Relaxed structures: Mg2Cd2Se3Te

In Mg2Cd2Se3Te, every Mg atom was replaced by Be or Sn. Each began in the structure of Mg2Cd2Se3Te, and the atoms and the lattice relaxed within its symmetry.

Mg2Cd2Se3Te (C2), relaxed in r2SCAN (VASP):
{"group": "C2", "cell": {"a": 13.731, "b": 6.152, "c": 6.151, "beta": 116.38}, "sites": [["Cd", "4c", 0.1279, 0.4761, 0.8693], ["Mg", "4c", 0.1319, 0.0005, 0.3974], ["Se", "2b", 0, 0.2242, 0.5], ["Se", "4c", 0.2499, 0.7366, 0.7393], ["Te", "2a", 0, 0.7509, 0]]}

Mg2Cd2Se3Te (C2), relaxed in WC (SIESTA):
{"group": "C2", "cell": {"a": 13.689, "b": 6.12, "c": 6.109, "beta": 116.43}, "sites": [["Cd", "4c", 0.1284, 0.5234, 0.3871], ["Mg", "4c", 0.1312, 0.9993, 0.8659], ["Se", "2b", 0, 0.77, 0.5], ["Se", "4c", 0.2499, 0.2644, 0.7553], ["Te", "2a", 0, 0.2543, 0]]}

Be2Cd2Se3Te (C2), relaxed in PBEsol (VASP):
{"group": "C2", "cell": {"a": 12.339, "b": 5.778, "c": 5.81, "beta": 116.94}, "sites": [["Be", "4c", 0.1314, 0.9984, 0.3954], ["Cd", "4c", 0.1287, 0.4736, 0.8705], ["Se", "2b", 0, 0.1818, 0.5], ["Se", "4c", 0.2496, 0.7403, 0.6921], ["Te", "2a", 0, 0.7951, 0]]}

Sn2Cd2Se3Te (C2/m), relaxed in PBEsol (VASP):
{"group": "C2/m", "cell": {"a": 13.739, "b": 4.198, "c": 7.176, "beta": 100.22}, "sites": [["Cd", "4i", 0.1245, 0.5, 0.3882], ["Se", "2c", 0, 0, 0.5], ["Se", "4i", 0.243, 0, 0.2687], ["Sn", "4i", 0.134, 0, 0.8636], ["Te", "2b", 0, 0.5, 0]]}

Sn2Cd2Se3Te (C2/m), relaxed in WC (SIESTA):
{"group": "C2/m", "cell": {"a": 13.747, "b": 4.211, "c": 7.164, "beta": 99.77}, "sites": [["Cd", "4i", 0.1231, 0.5, 0.3889], ["Se", "2c", 0, 0, 0.5], ["Se", "4i", 0.2399, 0, 0.2733], ["Sn", "4i", 0.1358, 0, 0.8639], ["Te", "2b", 0, 0.5, 0]]}
